Relaxed structures: UTi2O6

In UTi2O6, one Ti atom in 8 was replaced by Sc or Bi. All runs used one cell of 36 atoms, in which the atoms and the lattice relaxed.

Sc substituting for Ti in UTi2O6 (C2/m), 1 in 8, spin-polarized, relaxed in PBEsol:
36
Lattice="0 -7.4748 0 3.3876 3.7374 -5.9012 6.5811 -3.7374 5.8866" pbc="T T T"
U 3.392 0 -5.87
O 4.826 -3.737 -3.586
Ti 5.289 -1.87 -3.608
O 4.782 0 -3.601
Ti 5.289 1.87 -3.608
O 3.698 -5.667 -2.299
Sc 3.063 -3.737 -2.318
O 3.698 -1.808 -2.299
Ti 3.123 0 -2.253
O 6.276 -5.619 -1.783
O 1.112 -3.737 -1.783
O 6.276 -1.856 -1.783
O 1.286 0 -1.773
O 8.84 -5.568 -0.59
O 8.84 -1.907 -0.59
O 3.9 -3.737 -0.462
O 3.793 0 -0.497
U 4.985 -5.592 -0.003
U 4.985 -1.883 -0.003
O 6.077 -7.475 0.531
O 6.192 -3.737 0.533
O 1.126 -5.619 0.559
O 1.126 -1.856 0.559
O 8.633 -7.475 1.696
O 3.709 -5.563 1.774
O 8.712 -3.737 1.794
O 3.709 -1.912 1.774
Ti 6.849 -7.475 2.281
O 6.358 -5.599 2.314
Ti 6.889 -3.737 2.279
O 6.358 -1.876 2.314
O 5.097 -7.475 3.45
Ti 4.677 -9.341 3.582
Ti 4.677 -5.609 3.582
O 5.229 -3.737 3.566
U 6.567 -3.737 5.857

Bi substituting for Ti in UTi2O6 (C2/m), 1 in 8, spin-polarized, relaxed in PBEsol:
36
Lattice="0 -7.4998 0 3.439 3.7499 -5.9112 6.7661 -3.7499 5.9445" pbc="T T T"
U 3.445 0 -5.751
O 4.9 0 -3.675
Ti 5.479 -1.868 -3.608
Ti 5.479 1.868 -3.608
O 5.181 -3.75 -3.416
Bi 3.064 -3.75 -2.341
O 3.941 -5.773 -2.213
O 3.941 -1.727 -2.213
Ti 3.218 0 -2.162
O 6.472 -5.706 -1.755
O 6.472 -1.793 -1.755
O 1.337 0 -1.744
O 9.057 -5.481 -0.617
O 9.057 -2.019 -0.617
O 4.062 -3.75 -0.365
O 3.849 0 -0.402
U 5.148 -5.62 0.028
U 5.148 -1.88 0.028
O 6.172 -7.5 0.524
O 6.399 -3.75 0.556
O 1.03 -5.746 0.678
O 1.03 -1.754 0.678
O 8.659 -7.5 1.541
O 3.82 -5.503 1.773
O 3.82 -1.997 1.773
O 8.926 -3.75 1.916
Ti 6.923 -7.5 2.29
O 6.493 -5.606 2.319
Ti 7.057 -3.75 2.301
O 6.493 -1.894 2.319
O 5.086 -7.5 3.279
Ti 4.797 -9.357 3.601
Ti 4.797 -5.643 3.601
O 5.43 -3.75 3.634
O 7.631 -7.5 4.157
U 6.644 -3.75 5.79

Bi substituting for Ti in UTi2O6 (C2/m), 1 in 8, spin-polarized, relaxed in r2SCAN:
36
Lattice="0 -7.5796 0 3.4132 3.7898 -6.0016 6.7576 -3.7898 6.06" pbc="T T T"
O 4.966 -3.79 -3.68
Ti 5.423 -1.867 -3.676
Ti 5.423 1.867 -3.676
O 4.969 0 -3.609
O 3.894 -5.819 -2.298
Bi 3.038 -3.79 -2.29
O 3.894 -1.76 -2.298
Ti 3.232 0 -2.175
O 6.435 -5.686 -1.825
O 6.435 -1.894 -1.825
O 1.344 0 -1.78
O 8.986 -5.578 -0.618
O 8.986 -2.002 -0.618
O 4.094 -3.79 -0.35
O 3.826 0 -0.449
U 5.159 -5.673 0.052
U 10.06 -3.79 0.146
U 5.159 -1.907 0.052
O 6.19 -7.58 0.608
O 1.051 -5.63 0.65
O 1.051 -1.949 0.65
O 6.483 -3.79 0.653
O 8.67 -7.58 1.682
O 3.797 -5.604 1.841
O 3.797 -1.975 1.841
O 8.931 -3.79 1.959
Ti 6.923 -7.58 2.34
O 6.507 -5.677 2.423
Ti 7.046 -3.79 2.379
O 6.507 -1.902 2.423
O 5.083 -7.58 3.384
Ti 4.78 -9.456 3.659
Ti 4.78 -5.703 3.659
O 5.384 -3.79 3.67
O 7.558 -7.58 4.276
U 6.73 -3.79 5.989
